Crystal record: Ba6Tc2N6O (R-3)

This crystal was derived from Ba6Re2N6O (R-3) by replacing Re by Tc.

How was it computed?
Our DFT code relaxed the cell in PBEsol, with our DFT code's soft PAW datasets, plane waves to 500 eV, Gaussian smearing of 0.1 eV. A copy was also relaxed with the hybrid HSE06 (our DFT code), the machine-learned potential PET-OMat-S and r2SCAN (our DFT code).

Computing times, on virtual CPUs of a shared AMD EPYC server
Method | k-points | One run
PBEsol (our DFT code) | 5×5×5 | 69 s on 1 CPU
r2SCAN (our DFT code) | 5×5×5 | 48 s on 1 CPU
MS-PBEl (VASP) | 5×5×5 | not given
HSE06 (our DFT code) | 5×5×5 | 1.7 min on 8 CPUs
HSE06 (VASP) | 3×3×3 | not given
PET-OMat-S | n/a | under 1 s on 1 CPU
One run is the wall time to compute the 15-atom cell from scratch, at fixed geometry with those k-points, plus any analysis of its bands, orbitals and charges, which differs between methods.

HSE06 tends to make a metal's bands too wide and its moments too large, so a GGA is often nearer to measurement. The density of states is a broadened average over interpolated bands, and can be 20% or more from the value at the Fermi level itself.

Where are the atoms?
{"space_group": "R-3 (No. 148, hexagonal axes)", "abc_angstrom": [8.033, 8.033, 16.989], "angles": [90, 90, 120], "sites": [["N", "18f", 0.0089, 0.2283, 0.2478], ["O", "3a", 0, 0, 0], ["Ba", "18f", 0.078, 0.3163, 0.0815], ["Tc", "6c", 0, 0, 0.2511]]}

What does the calculation predict?
Property | PBEsol | HSE06 | PET-OMat-S | r2SCAN
Formation energy (eV/atom) | −0.960 | −0.896 | n/a | −1.070
Volume per atom (Å³) | 21.10 | 22.30 | 22.63 | 22.08
Bulk modulus (GPa) | 57 | n/a | 43 | 53
Density of states within 0.4 eV of E_F (states/eV per atom) | 0.60 | 0.44 | n/a | 0.59
Shear modulus (GPa) | 28 | n/a | 24 | 27
Debye temperature from elasticity (K) | 262 | n/a | 243 | 257
Highest phonon at Γ (cm⁻¹) | 819 | n/a | 754 | 826

It has no band gap in PBEsol. It has none in HSE06 either.

What is known of its stability?
At 0 K, PBEsol finds no imaginary vibration at the zone centre.